Relaxed structures: NbV2W9

Shear strain was applied to NbV2W9 between [010] and [001]. The strain is the decrease of the right angle between them, in hundredths of a radian. Indices refer to the conventional cell of the ordered crystal (Immm). On the cubic axes of the simpler crystal in which Nb and V aren't told apart, [001] is of the type <110> and [010] is of the type <100>. Only the atoms relaxed in the strained cells.

NbV2W9 (Immm), relaxed in HSE12s:
{"group": "Immm", "cell": {"a": 4.438, "b": 6.274, "c": 13.293}, "sites": [["Nb", "2a", 0, 0, 0], ["V", "4i", 0, 0, 0.3332], ["W", "2d", 0, 0.5, 0], ["W", "4h", 0, 0.2447, 0.5], ["W", "4j", 0, 0.5, 0.3323], ["W", "8l", 0, 0.2525, 0.1688]]}

NbV2W9 (Immm), +1.8% shear strain between [010] and [001], relaxed in r2SCAN:
{"group": "C2/m", "cell": {"a": 14.656, "b": 4.453, "c": 6.298, "beta": 114.41}, "sites": [["Nb", "2a", 0, 0, 0], ["V", "4i", 0.1667, 0.5, 0.6666], ["W", "2c", 0, 0, 0.5], ["W", "4i", 0.0003, 0.5, 0.7456], ["W", "4i", 0.1679, 0.5, 0.1682], ["W", "4i", 0.1684, 0, 0.9161], ["W", "4i", 0.1686, 0, 0.4207]]}

NbV2W9 (Immm), +1.8% shear strain between [010] and [001], relaxed in PBEsol:
{"group": "C2/m", "cell": {"a": 14.58, "b": 4.43, "c": 6.266, "beta": 114.42}, "sites": [["Nb", "2a", 0, 0, 0], ["V", "4i", 0.1668, 0.5, 0.6667], ["W", "2c", 0, 0, 0.5], ["W", "4i", 0.0003, 0.5, 0.7457], ["W", "4i", 0.1678, 0.5, 0.1681], ["W", "4i", 0.1683, 0, 0.9161], ["W", "4i", 0.1686, 0, 0.4207]]}

NbV2W9 (Immm), +1.8% shear strain between [010] and [001], relaxed in HSE06:
{"group": "C2/m", "cell": {"a": 14.618, "b": 4.443, "c": 6.282, "beta": 114.42}, "sites": [["Nb", "2a", 0, 0, 0], ["V", "4i", 0.1667, 0.5, 0.6666], ["W", "2c", 0, 0, 0.5], ["W", "4i", 0.0004, 0.5, 0.7453], ["W", "4i", 0.1677, 0.5, 0.1679], ["W", "4i", 0.1685, 0, 0.916], ["W", "4i", 0.1688, 0, 0.421]]}

NbV2W9 (Immm), +3.6% shear strain between [010] and [001], relaxed in r2SCAN:
{"group": "C2/m", "cell": {"a": 14.554, "b": 4.453, "c": 6.299, "beta": 113.56}, "sites": [["Nb", "2a", 0, 0, 0], ["V", "4i", 0.1668, 0.5, 0.6665], ["W", "2c", 0, 0, 0.5], ["W", "4i", 0.0005, 0.5, 0.7458], ["W", "4i", 0.1679, 0.5, 0.1684], ["W", "4i", 0.1683, 0, 0.916], ["W", "4i", 0.1687, 0, 0.4207]]}

NbV2W9 (Immm), +3.6% shear strain between [010] and [001], relaxed in PBEsol:
{"group": "C2/m", "cell": {"a": 14.479, "b": 4.43, "c": 6.266, "beta": 113.56}, "sites": [["Nb", "2a", 0, 0, 0], ["V", "4i", 0.1668, 0.5, 0.6666], ["W", "2c", 0, 0, 0.5], ["W", "4i", 0.0005, 0.5, 0.7459], ["W", "4i", 0.1678, 0.5, 0.1683], ["W", "4i", 0.1682, 0, 0.916], ["W", "4i", 0.1687, 0, 0.4207]]}

NbV2W9 (Immm), +3.6% shear strain between [010] and [001], relaxed in HSE06:
{"group": "C2/m", "cell": {"a": 14.516, "b": 4.443, "c": 6.283, "beta": 113.57}, "sites": [["Nb", "2a", 0, 0, 0], ["V", "4i", 0.1668, 0.5, 0.6664], ["W", "2c", 0, 0, 0.5], ["W", "4i", 0.0007, 0.5, 0.7455], ["W", "4i", 0.1677, 0.5, 0.1681], ["W", "4i", 0.1684, 0, 0.9157], ["W", "4i", 0.169, 0, 0.4209]]}

NbV2W9 (Immm), +5.4% shear strain between [010] and [001], relaxed in r2SCAN:
{"group": "C2/m", "cell": {"a": 14.453, "b": 4.453, "c": 6.3, "beta": 112.71}, "sites": [["Nb", "2a", 0, 0, 0], ["V", "4i", 0.1668, 0.5, 0.6664], ["W", "2c", 0, 0, 0.5], ["W", "4i", 0.0008, 0.5, 0.7459], ["W", "4i", 0.1678, 0.5, 0.1686], ["W", "4i", 0.1682, 0, 0.9159], ["W", "4i", 0.1689, 0, 0.4207]]}

NbV2W9 (Immm), +5.4% shear strain between [010] and [001], relaxed in PBEsol:
{"group": "C2/m", "cell": {"a": 14.378, "b": 4.43, "c": 6.268, "beta": 112.71}, "sites": [["Nb", "2a", 0, 0, 0], ["V", "4i", 0.1668, 0.5, 0.6665], ["W", "2c", 0, 0, 0.5], ["W", "4i", 0.0008, 0.5, 0.746], ["W", "4i", 0.1677, 0.5, 0.1685], ["W", "4i", 0.1681, 0, 0.9159], ["W", "4i", 0.1689, 0, 0.4207]]}

NbV2W9 (Immm), +5.4% shear strain between [010] and [001], relaxed in HSE06:
{"group": "C2/m", "cell": {"a": 14.415, "b": 4.443, "c": 6.284, "beta": 112.71}, "sites": [["Nb", "2a", 0, 0, 0], ["V", "4i", 0.1668, 0.5, 0.6663], ["W", "2c", 0, 0, 0.5], ["W", "4i", 0.0011, 0.5, 0.7458], ["W", "4i", 0.1676, 0.5, 0.1682], ["W", "4i", 0.1682, 0, 0.9155], ["W", "4i", 0.1691, 0, 0.4209]]}

NbV2W9 (Immm), +5.4% shear strain between [010] and [001], relaxed in HSE12s:
{"group": "C2/m", "cell": {"a": 14.395, "b": 4.438, "c": 6.276, "beta": 112.72}, "sites": [["Nb", "2a", 0, 0, 0], ["V", "4i", 0.1668, 0.5, 0.6662], ["W", "2c", 0, 0, 0.5], ["W", "4i", 0.0013, 0.5, 0.7457], ["W", "4i", 0.1676, 0.5, 0.1681], ["W", "4i", 0.1683, 0, 0.9151], ["W", "4i", 0.1693, 0, 0.4209]]}
